Relaxed structures: Sb

The amount of Ge in Sb was varied, by putting it in place of one Sb atom in cells of 32, 16 and 8 atoms. In each cell the atoms and the lattice relaxed.

Ge substituting for Sb in Sb (R-3m), 3.12% Ge, relaxed in PBE (VASP):
{"group": "R3m", "cell": {"a": 17.373, "c": 11.549}, "sites": [["Ge", "3a", 0, 0, 0.2622], ["Sb", "3a", 0, 0, 0.7336], ["Sb", "9b", 0.0783, 0.1566, 0.3937], ["Sb", "9b", 0.0833, 0.1667, 0.9337], ["Sb", "9b", 0.1654, 0.0827, 0.0686], ["Sb", "9b", 0.1669, 0.3339, 0.0667], ["Sb", "9b", 0.167, 0.334, 0.6008], ["Sb", "9b", 0.1672, 0.0836, 0.6006], ["Sb", "18c", 0.0007, 0.2486, 0.2679], ["Sb", "18c", 0.0829, 0.416, 0.4008]]}

Ge substituting for Sb in Sb (R-3m), 6.25% Ge, relaxed in PBE (VASP):
{"group": "R3m", "cell": {"a": 8.629, "c": 23.176}, "sites": [["Ge", "3a", 0, 0, 0.868], ["Sb", "3a", 0, 0, 0.1332], ["Sb", "3a", 0, 0, 0.3673], ["Sb", "3a", 0, 0, 0.633], ["Sb", "9b", 0.1667, 0.3335, 0.9653], ["Sb", "9b", 0.1673, 0.3345, 0.6994], ["Sb", "9b", 0.1678, 0.3356, 0.1989], ["Sb", "9b", 0.1753, 0.3506, 0.4693]]}

Ge substituting for Sb in Sb (R-3m), 12.5% Ge, relaxed in PBE (VASP):
{"group": "R3m", "cell": {"a": 8.512, "c": 11.77}, "sites": [["Ge", "3a", 0, 0, 0.7352], ["Sb", "3a", 0, 0, 0.2656], ["Sb", "9b", 0.0033, 0.5017, 0.7297], ["Sb", "9b", 0.0174, 0.5087, 0.27]]}
